Relaxed structures: Mn2Fe9Co

The amount of Ru in Mn2Fe9Co was varied, by putting it in place of one Fe atom (site 1 of 5) in cells of 36 and 12 atoms. In each cell the atoms and the lattice relaxed.

Mn2Fe9Co (P-6m2), spin-polarized, not the ground state, relaxed in r2SCAN:
{"group": "P-6m2", "cell": {"a": 2.574, "c": 26.157}, "sites": [["Co", "1e", "2/3", "1/3", 0], ["Fe", "1f", "2/3", "1/3", 0.5], ["Fe", "2h", "1/3", "2/3", 0.0811], ["Fe", "2h", "1/3", "2/3", 0.2478], ["Fe", "2h", "1/3", "2/3", 0.4161], ["Fe", "2i", "2/3", "1/3", 0.1643], ["Mn", "2i", "2/3", "1/3", 0.332]]}

Mn2Fe9Co (P-6m2), spin-polarized, not the ground state, relaxed in PBEsol:
{"group": "P-6m2", "cell": {"a": 2.435, "c": 23.17}, "sites": [["Co", "1e", "2/3", "1/3", 0], ["Fe", "1f", "2/3", "1/3", 0.5], ["Fe", "2h", "1/3", "2/3", 0.0846], ["Fe", "2h", "1/3", "2/3", 0.2496], ["Fe", "2h", "1/3", "2/3", 0.4168], ["Fe", "2i", "2/3", "1/3", 0.1663], ["Mn", "2i", "2/3", "1/3", 0.3334]]}

Mn2Fe9Co (P-6m2), spin-polarized, not the ground state, relaxed in HSE06:
{"group": "P-6m2", "cell": {"a": 2.623, "c": 26.758}, "sites": [["Co", "1e", "2/3", "1/3", 0], ["Fe", "1f", "2/3", "1/3", 0.5], ["Fe", "2h", "1/3", "2/3", 0.0832], ["Fe", "2h", "1/3", "2/3", 0.2499], ["Fe", "2h", "1/3", "2/3", 0.4164], ["Fe", "2i", "2/3", "1/3", 0.1664], ["Mn", "2i", "2/3", "1/3", 0.3332]]}

Ru substituting for Fe (site 1 of 5) in Mn2Fe9Co (P-6m2), 3.7% Ru, spin-polarized, not the ground state, relaxed in PBEsol:
{"group": "P31m", "cell": {"a": 4.233, "c": 23.275}, "sites": [["Co", "1a", 0, 0, 0.0012], ["Co", "2b", "1/3", "2/3", 0.0021], ["Fe", "1a", 0, 0, 0.1672], ["Fe", "1a", 0, 0, 0.4992], ["Fe", "2b", "1/3", "2/3", 0.1672], ["Fe", "2b", "1/3", "2/3", 0.4991], ["Fe", "2b", "1/3", "2/3", 0.8337], ["Fe", "3c", 0, 0.3329, 0.086], ["Fe", "3c", 0, 0.333, 0.5819], ["Fe", "3c", 0, 0.3333, 0.2501], ["Fe", "3c", 0, 0.3334, 0.4164], ["Fe", "3c", 0, 0.3391, 0.7478], ["Fe", "3c", 0, 0.3416, 0.9178], ["Mn", "1a", 0, 0, 0.3336], ["Mn", "1a", 0, 0, 0.6654], ["Mn", "2b", "1/3", "2/3", 0.3335], ["Mn", "2b", "1/3", "2/3", 0.6646], ["Ru", "1a", 0, 0, 0.8337]]}

Ru substituting for Fe (site 1 of 5) in Mn2Fe9Co (P-6m2), 3.7% Ru, spin-polarized, not the ground state, relaxed in HSE06 (doubtful: the cells may be in different spin or electronic states, so their differences needn't come from the stated change):
{"group": "P31m", "cell": {"a": 4.619, "c": 26.313}, "sites": [["Co", "1a", 0, 0, 0.0098], ["Co", "2b", "1/3", "2/3", 0.9934], ["Fe", "1a", 0, 0, 0.5006], ["Fe", "1a", 0, 0, 0.8392], ["Fe", "2b", "1/3", "2/3", 0.1586], ["Fe", "2b", "1/3", "2/3", 0.5003], ["Fe", "2b", "1/3", "2/3", 0.8413], ["Fe", "3c", 0, 0.6481, 0.0752], ["Fe", "3c", 0, 0.6656, 0.7549], ["Fe", "3c", 0, 0.6664, 0.5854], ["Fe", "3c", 0, 0.6677, 0.4154], ["Fe", "3c", 0, 0.6711, 0.2455], ["Fe", "3c", 0, 0.6766, 0.9234], ["Mn", "1a", 0, 0, 0.3302], ["Mn", "1a", 0, 0, 0.6697], ["Mn", "2b", "1/3", "2/3", 0.3313], ["Mn", "2b", "1/3", "2/3", 0.6699], ["Ru", "1a", 0, 0, 0.161]]}

Ru substituting for Fe (site 1 of 5) in Mn2Fe9Co (P-6m2), 11.1% Ru, spin-polarized, not the ground state, relaxed in r2SCAN (doubtful):
12
Lattice="2.6182 0 0 -1.3091 2.2674 0 0 0 25.6348" pbc="T T T"
Co 1.309 0.756 0.054
Fe 0 1.512 1.96
Fe 1.309 0.756 4.079
Fe 0 1.512 6.251
Mn 1.309 0.756 8.452
Fe 0 1.512 10.629
Fe 1.309 0.756 12.806
Fe 0 1.512 14.992
Mn 1.309 0.756 17.202
Fe 0 1.512 19.36
Ru 1.309 0.756 21.536
Fe 0 1.512 23.67

Ru substituting for Fe (site 1 of 5) in Mn2Fe9Co (P-6m2), 11.1% Ru, spin-polarized, not the ground state, relaxed in PBEsol:
12
Lattice="2.4732 0 0 -1.2366 2.1419 0 0 0 23.3313" pbc="T T T"
Co 1.237 0.714 0.109
Fe 0 1.428 2.06
Fe 1.237 0.714 3.937
Fe 0 1.428 5.854
Mn 1.237 0.714 7.781
Fe 0 1.428 9.698
Fe 1.237 0.714 11.609
Fe 0 1.428 13.527
Mn 1.237 0.714 15.447
Fe 0 1.428 17.354
Ru 1.237 0.714 19.448
Fe 0 1.428 21.499
